Relaxed structures: Mn2FeCo

Biaxial strain was applied to Mn2FeCo in the (001) plane. Positive strain is tensile. Indices refer to the conventional cell of the ordered crystal (Pmmm). On the tetragonal axes of the simpler crystal in which Mn and Fe aren't told apart, (001) is of the type {100}. The atoms and the rest of the lattice relaxed, so that the only stress is the imposed one.

Mn2FeCo (Pmmm), +0.5% biaxial strain in the (001) plane, spin-polarized, relaxed in LDA:
{"group": "Pmmm", "cell": {"a": 2.709, "b": 3.92, "c": 3.938}, "sites": [["Co", "1f", 0.5, 0.5, 0], ["Fe", "1a", 0, 0, 0], ["Mn", "1d", 0.5, 0, 0.5], ["Mn", "1g", 0, 0.5, 0.5]]}

Mn2FeCo (Pmmm), +1% biaxial strain in the (001) plane, spin-polarized, relaxed in LDA:
{"group": "Pmmm", "cell": {"a": 2.722, "b": 3.923, "c": 3.94}, "sites": [["Co", "1d", 0.5, 0, 0.5], ["Fe", "1a", 0, 0, 0], ["Mn", "1f", 0.5, 0.5, 0], ["Mn", "1g", 0, 0.5, 0.5]]}

Mn2FeCo (Pmmm), +1.5% biaxial strain in the (001) plane, spin-polarized, relaxed in LDA:
{"group": "Pmmm", "cell": {"a": 2.736, "b": 3.908, "c": 3.959}, "sites": [["Co", "1d", 0.5, 0, 0.5], ["Fe", "1a", 0, 0, 0], ["Mn", "1f", 0.5, 0.5, 0], ["Mn", "1g", 0, 0.5, 0.5]]}

Mn2FeCo (Pmmm), +1.5% biaxial strain in the (001) plane, other dimensions held, spin-polarized, relaxed in LDA:
{"group": "Pmmm", "cell": {"a": 2.736, "b": 3.953, "c": 3.959}, "sites": [["Co", "1d", 0.5, 0, 0.5], ["Fe", "1a", 0, 0, 0], ["Mn", "1f", 0.5, 0.5, 0], ["Mn", "1g", 0, 0.5, 0.5]]}
